Relaxed structures: LuSeO3F

Films of LuSeO3F were cut with (010) or (100) faces. Each has the bulk's composition, and bare surfaces. The in-plane lattice was held at the bulk's, and all atoms relaxed.

LuSeO3F (P21/m), relaxed in r2SCAN+rVV10:
{"group": "P2_1/m", "cell": {"a": 4.288, "b": 6.862, "c": 6.443, "beta": 96.11}, "sites": [["F", "2e", 0.4602, 0.25, 0.8618], ["Lu", "2e", 0.0402, 0.75, 0.1283], ["O", "2e", 0.088, 0.75, 0.475], ["O", "4f", 0.0548, 0.072, 0.1809], ["Se", "2e", 0.1838, 0.25, 0.3581]]}

The (010) surface of LuSeO3F (P21/m), 13.8 Å film, relaxed in r2SCAN+rVV10:
24
Lattice="6.447 0.0562 0 -0.4722 4.26 0 0 0 25.782" pbc="T T F"
O 0.064 3.437 6.669
Se 1.701 0.117 7.467
O 2.554 3.352 7.735
F 4.801 1.366 7.789
Lu 4.747 3.512 8.021
O 0.799 0.048 8.966
O 4.725 3.304 10.172
O 2.964 0.17 11.056
Lu 0.272 4.191 11.138
F 0.708 2.084 11.318
Se 3.659 3.335 11.529
O 5.239 0.058 12.41
O 0.736 4.258 13.372
Se 2.315 0.981 14.253
F 5.267 2.232 14.464
Lu 5.703 0.125 14.644
O 3.011 4.146 14.726
O 1.249 1.012 15.61
O 5.176 4.268 16.815
Lu 1.228 0.804 17.76
O 3.421 0.964 18.047
F 1.174 2.95 17.993
Se 4.274 4.199 18.315
O 5.911 0.879 19.113

The (100) surface of LuSeO3F (P21/m), 8.5 Å film, relaxed in HSE06:
24
Lattice="6.9169 0 0 0 6.4996 0 0 0 21.1833" pbc="T T F"
F 5.188 0.831 6.422
Se 5.188 3.807 7.501
O 3.94 4.888 7.998
O 6.435 4.888 7.998
O 1.729 2.934 8.145
Lu 5.188 0.413 8.367
Lu 1.729 5.119 8.491
O 0.518 0.612 8.723
O 2.94 0.612 8.723
O 5.188 2.653 8.694
Se 1.729 1.694 9.255
F 1.729 4.815 10.525
F 5.188 0.144 10.658
Se 5.188 3.265 11.928
O 1.729 2.307 12.49
O 3.976 4.348 12.46
O 6.399 4.348 12.46
Lu 5.188 6.341 12.692
Lu 1.729 4.546 12.816
O 5.188 2.025 13.038
O 0.482 0.071 13.185
O 2.977 0.071 13.185
Se 1.729 1.153 13.683
F 1.729 4.129 14.761

The (100) surface of LuSeO3F (P21/m), 8.5 Å film, relaxed in PBEsol:
24
Lattice="6.8856 0 0 0 6.4559 0 0 0 21.1833" pbc="T T F"
F 5.164 0.99 6.485
Se 5.164 3.769 7.545
O 3.91 4.901 8.007
O 6.419 4.901 8.007
O 1.721 2.967 8.113
Lu 5.164 0.422 8.388
Lu 1.721 5.132 8.515
O 0.501 0.629 8.75
O 2.941 0.629 8.75
O 5.164 2.658 8.802
Se 1.721 1.746 9.271
F 1.721 4.763 10.521
F 5.164 0.163 10.662
Se 5.164 3.18 11.912
O 1.721 2.268 12.381
O 3.944 4.297 12.434
O 6.384 4.297 12.434
Lu 5.164 6.25 12.669
Lu 1.721 4.504 12.795
O 5.164 1.96 13.07
O 0.467 0.025 13.176
O 2.976 0.025 13.176
Se 1.721 1.157 13.639
F 1.721 3.936 14.698

The (100) surface of LuSeO3F (P21/m), 8.5 Å film, relaxed in r2SCAN:
24
Lattice="6.89 0 0 0 6.4839 0 0 0 21.1833" pbc="T T F"
F 5.167 0.855 6.448
Se 5.167 3.792 7.518
O 3.916 4.892 8.016
O 6.418 4.892 8.016
O 1.722 2.952 8.145
Lu 5.167 0.409 8.384
Lu 1.722 5.133 8.506
O 0.506 0.625 8.747
O 2.939 0.625 8.747
O 5.167 2.646 8.73
Se 1.722 1.723 9.279
F 1.722 4.808 10.527
F 5.167 0.14 10.656
Se 5.167 3.225 11.904
O 3.951 4.323 12.436
O 6.384 4.323 12.436
O 1.722 2.301 12.454
Lu 5.167 6.298 12.678
Lu 1.722 4.538 12.799
O 5.167 1.995 13.038
O 0.472 0.055 13.167
O 2.973 0.055 13.167
Se 1.722 1.156 13.665
F 1.722 4.092 14.736

The (100) surface of LuSeO3F (P21/m), 8.5 Å film, relaxed in r2SCAN+rVV10:
24
Lattice="6.862 0 0 0 6.4477 0 0 0 21.1833" pbc="T T F"
F 5.146 0.905 6.472
Se 5.146 3.77 7.527
O 3.898 4.877 8.014
O 6.395 4.877 8.014
O 1.715 2.944 8.151
Lu 5.146 0.415 8.4
Lu 1.715 5.119 8.512
O 0.5 0.632 8.782
O 2.931 0.632 8.782
O 5.146 2.648 8.759
Se 1.715 1.735 9.306
F 1.715 4.774 10.528
F 5.146 0.146 10.656
Se 5.146 3.185 11.878
O 1.715 2.272 12.424
O 3.931 4.288 12.401
O 6.362 4.288 12.401
Lu 5.146 6.248 12.671
Lu 1.715 4.505 12.783
O 5.146 1.976 13.033
O 0.467 0.042 13.169
O 2.964 0.042 13.169
Se 1.715 1.15 13.656
F 1.715 4.015 14.712
